Crystal record: ZrSi3C2Ge2 (Pm)

This crystal was built from SnSi3C2Ge2 (Pm; itself made from SiC by substitution) by replacing Sn by Zr.

The geometry is from PBE (420 eV cutoff) under symmetry constraints. Values from the machine-learned potential PET-OMat-S follow a separate relaxation.

Computing times, on virtual CPUs of a shared Intel Xeon (Granite Rapids) server
Method | k-points | One run
PBE | 5×13×8 | 2.6 min on 1 CPU
r2SCAN | 5×13×8 | 2.8 min on 1 CPU
PET-OMat-S | n/a | under 1 s on 1 CPU
One run is the wall time to compute the 8-atom cell from scratch, at fixed geometry with those k-points, plus any analysis of its bands, orbitals and charges, which differs between methods.

The cell's proportions changed by 23% as it relaxed. The density of states is a broadened average over interpolated bands, and can be 20% or more from the value at the Fermi level itself. The formation energy's elemental references include diamond-cubic C.

The crystal is monoclinic (Pm). Its primitive cell in extended XYZ format, in Å:
8
Lattice="7.1753 0 -5.9422 0 3.0698 0 0.5112 0 5.1698" pbc="T T T"
C 3.451 1.535 -2.736
C 3.818 0 -0.172
Si 3.325 1.535 0.716
Si 2.99 0 -1.814
Si 5.353 1.535 -2.867
Ge 0.969 0 3.426
Ge 0.834 1.535 1.138
Zr 6.162 0 -0.395

At 0 K, PET-OMat-S finds it unstable, with imaginary vibration in a supercell of 64 atoms (down to 116i cm⁻¹).

Formation energy (eV/atom): PBE gives −0.020, PET-OMat-S gives −0.027
Volume per atom (Å³): PBE gives 15.40, PET-OMat-S gives 15.36
Bulk modulus (GPa): PET-OMat-S gives 115
Density of states at E_F (states/eV per atom): PBE gives 0.32

It has no band gap in PBE, and the states at the Fermi level are mainly Zr d and Ge p. The tight-binding model GFN1-xTB has no result, as it failed a test of convergence.